Monoclinic CoPd3Ni2 from first principles

The starting structure is that of Pd (Fm-3m), with 1/6 of the Pd replaced by Co and 1/3 of the Pd replaced by Ni in one ordered arrangement.

How was it computed?
Quantum ESPRESSO relaxed the cell in LDA, with GBRV 1.5 ultrasoft LDA pseudopotentials, cutoffs of 45 Ry for the orbitals and 360 Ry for the density, and Gaussian smearing of 0.1 eV. A copy was also relaxed with the machine-learned potential PET-OMat-S.

Computing times, on virtual CPUs of a shared server
Method | k-points | One run
LDA (Quantum ESPRESSO) | 13×8×13 | 5.9 min on 16 CPUs
PET-OMat-S | n/a | under 1 s on 1 CPU
One run is the wall time to compute the 6-atom cell from scratch, at fixed geometry with those k-points, plus any analysis of its bands, orbitals and charges, which differs between methods.

The density of states is a broadened average over interpolated bands, and can be 20% or more from the value at the Fermi level itself. Bulk CoPd3Ni2 was computed with parallel spins. At its relaxed geometry under LDA, one antiparallel start ends about 35 meV per magnetic atom higher, and no other order was tried.

Where are the atoms?
The crystal is monoclinic (C2/m). Its primitive cell in extended XYZ format, in Å:
6
Lattice="0 2.6292 0 -1.5208 0 4.1386 6.8328 -1.3146 -0.0035" pbc="T T T"
Co 0 0 0
Ni 3.09 0 4.124
Ni 2.222 1.315 0.011
Pd 3.795 1.315 2.043
Pd -0.76 1.315 2.069
Pd 1.517 0 2.092

What does the calculation predict?
Property | LDA | PET-OMat-S
Formation energy (eV/atom) | 0.095 | 0.066
Spin moment per atom (μB) | 0.72 | n/a
Volume per atom (Å³) | 12.39 | 13.29
Bulk modulus (GPa) | n/a | 168
Density of states at E_F (states/eV per atom) | 1.27 | n/a

It has no band gap in LDA, and the states at the Fermi level are mainly Ni d, Pd d and Co d.

What is known of its stability?
At 0 K, PET-OMat-S finds no imaginary vibration in a supercell of 48 atoms. In LDA it is unstable against its elements.